Relaxed structures: HgZnS2

In HgZnS2, every S atom was replaced by Se or Te. Each began in the structure of HgZnS2, and the atoms and the lattice relaxed within its symmetry.

HgZnSe2 (P2), relaxed in PBE (CP2K):
{"group": "P2", "cell": {"a": 7.314, "b": 4.183, "c": 9.551, "beta": 90.21}, "sites": [["Hg", "1b", 0, 0.3364, 0.5], ["Hg", "2e", 0.2999, 0.3133, 0.1674], ["Se", "1a", 0, 0.53, 0], ["Se", "1c", 0.5, 0.9432, 0], ["Se", "2e", 0.2451, 0.7833, 0.3501], ["Se", "2e", 0.268, 0.2511, 0.6819], ["Zn", "1d", 0.5, 0.9421, 0.5], ["Zn", "2e", 0.2184, 0.7765, 0.8343]]}

HgZnTe2 (P2), relaxed in PBEsol (VASP):
{"group": "P2", "cell": {"a": 7.635, "b": 4.391, "c": 9.874, "beta": 90.28}, "sites": [["Hg", "1b", 0, 0.6239, 0.5], ["Hg", "2e", 0.2932, 0.6944, 0.8332], ["Te", "1a", 0, 0.4856, 0], ["Te", "1c", 0.5, 0.0606, 0], ["Te", "2e", 0.2412, 0.2183, 0.6521], ["Te", "2e", 0.271, 0.7504, 0.3209], ["Zn", "1d", 0.5, 0.0346, 0.5], ["Zn", "2e", 0.2285, 0.2345, 0.1655]]}

HgZnSe2 (P2), held on the lattice of HgZnS2, relaxed in PBEsol (VASP):
{"group": "P2", "cell": {"a": 6.815, "b": 3.893, "c": 8.955, "beta": 90.1}, "sites": [["Hg", "1b", 0, 0.3083, 0.5], ["Hg", "2e", 0.3063, 0.3034, 0.1639], ["Se", "1a", 0, 0.5116, 0], ["Se", "1c", 0.5, 0.8827, 0], ["Se", "2e", 0.2277, 0.7845, 0.3522], ["Se", "2e", 0.2885, 0.2821, 0.6822], ["Zn", "1d", 0.5, 0.9539, 0.5], ["Zn", "2e", 0.2091, 0.8017, 0.8321]]}

HgZnSe2 (P2), held on the lattice of HgZnS2, relaxed in PBE (CP2K):
{"group": "P2", "cell": {"a": 6.993, "b": 3.973, "c": 9.153, "beta": 91.6}, "sites": [["Hg", "1b", 0, 0.3184, 0.5], ["Hg", "2e", 0.3034, 0.3045, 0.1647], ["Se", "1a", 0, 0.5255, 0], ["Se", "1c", 0.5, 0.9035, 0], ["Se", "2e", 0.2294, 0.7861, 0.3503], ["Se", "2e", 0.285, 0.2728, 0.6828], ["Zn", "1d", 0.5, 0.9441, 0.5], ["Zn", "2e", 0.2137, 0.7909, 0.8328]]}
